Tetragonal Pd8Ge from first principles

The starting structure is a calculated one from the Alexandria database (agm002373998).

Method
Our DFT code relaxed the cell in r2SCAN, with our DFT code's soft PAW datasets, plane waves to 500 eV, Gaussian smearing of 0.1 eV. A copy was also relaxed with the hybrid HSE06 (our DFT code), PBEsol (our DFT code) and the machine-learned potential PET-MAD-S 1.6.

Computing times, on virtual CPUs of a shared AMD EPYC server
Method | k-points | One run
r2SCAN (our DFT code) | 8×8×8 | 64 s on 1 CPU
PBEsol (our DFT code) | 8×8×8 | 41 s on 1 CPU
mBEEF (VASP) | 8×8×8 | not given
r2SCAN+rVV10 (our DFT code) | 8×8×8 | 38 s on 1 CPU
HSE06 (our DFT code) | 8×8×8 | 78 s on 12 CPUs
HSE12 (our DFT code) | 8×8×8 | 74 s on 12 CPUs
PET-MAD-S 1.6 | n/a | under 1 s on 1 CPU
One run is the wall time to compute the 9-atom cell from scratch, at fixed geometry with those k-points, plus any analysis of its bands, orbitals and charges, which differs between methods.

r2SCAN: This metal's shear constants change too much with the k-mesh or smearing to give. HSE06 tends to make a metal's bands too wide and its moments too large, so a GGA is often nearer to measurement. The density of states is a broadened average over interpolated bands, and can be 20% or more from the value at the Fermi level itself.

Structure
{"space_group": "I4/mmm (No. 139)", "abc_angstrom": [8.232, 8.232, 3.933], "angles": [90, 90, 90], "sites": [["Ge", "2a", 0, 0, 0], ["Pd", "8h", 0.3359, 0.3359, 0], ["Pd", "8i", 0, 0.3304, 0]]}

Properties
Property | Method and value
Formation energy (eV/atom) | r2SCAN gives −0.173, HSE06 gives −0.260, PBEsol gives −0.193, PET-MAD-S 1.6 gives −0.178
Volume per atom (Å³) | r2SCAN gives 14.81, HSE06 gives 14.78, PBEsol gives 14.47, PET-MAD-S 1.6 gives 14.81
Bulk modulus (GPa) | r2SCAN gives 182, PBEsol gives 199, PET-MAD-S 1.6 gives 163
Density of states at E_F (states/eV per atom) | r2SCAN gives 1.08, HSE06 gives 0.73, PBEsol gives 1.12
Shear modulus (GPa) | PBEsol gives 43, PET-MAD-S 1.6 gives 29
Debye temperature from elasticity (K) | PBEsol gives 264, PET-MAD-S 1.6 gives 218

It has no band gap in r2SCAN, and the states at the Fermi level are mainly Pd d. It has none in HSE06 or HSE12 either.

Stability
At 0 K, PBEsol finds no imaginary vibration at the zone centre, though PET-MAD-S 1.6 finds it unstable, with imaginary vibration in a supercell of 72 atoms (down to 35i cm⁻¹).